Relaxed structures: TiTaO4

In TiTaO4, a fraction x of the Ta atoms was replaced by Nb. Every composition used one cell of 12 atoms with 2 of these sites, and the atoms and the lattice relaxed.

TiTaO4 (Cmmm), spin-polarized, relaxed in RPBE (SIESTA):
{"group": "Cmmm", "cell": {"a": 6.702, "b": 6.852, "c": 3.046}, "sites": [["O", "4g", 0.1993, 0, 0], ["O", "4j", 0, 0.3032, 0.5], ["Ta", "2b", 0, 0.5, 0], ["Ti", "2d", 0, 0, 0.5]]}

Ti2TaNbO8 (Immm), spin-polarized, relaxed in PBEsol (VASP):
{"group": "Immm", "cell": {"a": 5.95, "b": 6.615, "c": 6.744}, "sites": [["Nb", "2c", 0, 0, 0.5], ["O", "4g", 0, 0.1974, 0], ["O", "4h", 0, 0.3028, 0.5], ["O", "8m", 0.247, 0.5, 0.2037], ["Ta", "2d", 0, 0.5, 0], ["Ti", "4e", 0.2491, 0.5, 0.5]]}

Ti2TaNbO8 (Immm), spin-polarized, relaxed in RPBE (SIESTA) (doubtful):
{"group": "Immm", "cell": {"a": 6.085, "b": 6.701, "c": 6.839}, "sites": [["Nb", "2c", 0, 0, 0.5], ["O", "4g", 0, 0.1972, 0], ["O", "4h", 0, 0.3036, 0.5], ["O", "8m", 0.2448, 0.5, 0.1996], ["Ta", "2d", 0, 0.5, 0], ["Ti", "4e", 0.2483, 0.5, 0.5]]}

TiNbO4 (Cmmm), relaxed in RPBE (SIESTA):
{"group": "Cmmm", "cell": {"a": 6.724, "b": 6.869, "c": 3.004}, "sites": [["Nb", "2b", 0, 0.5, 0], ["O", "4g", 0.1959, 0, 0], ["O", "4j", 0, 0.2961, 0.5], ["Ti", "2d", 0, 0, 0.5]]}
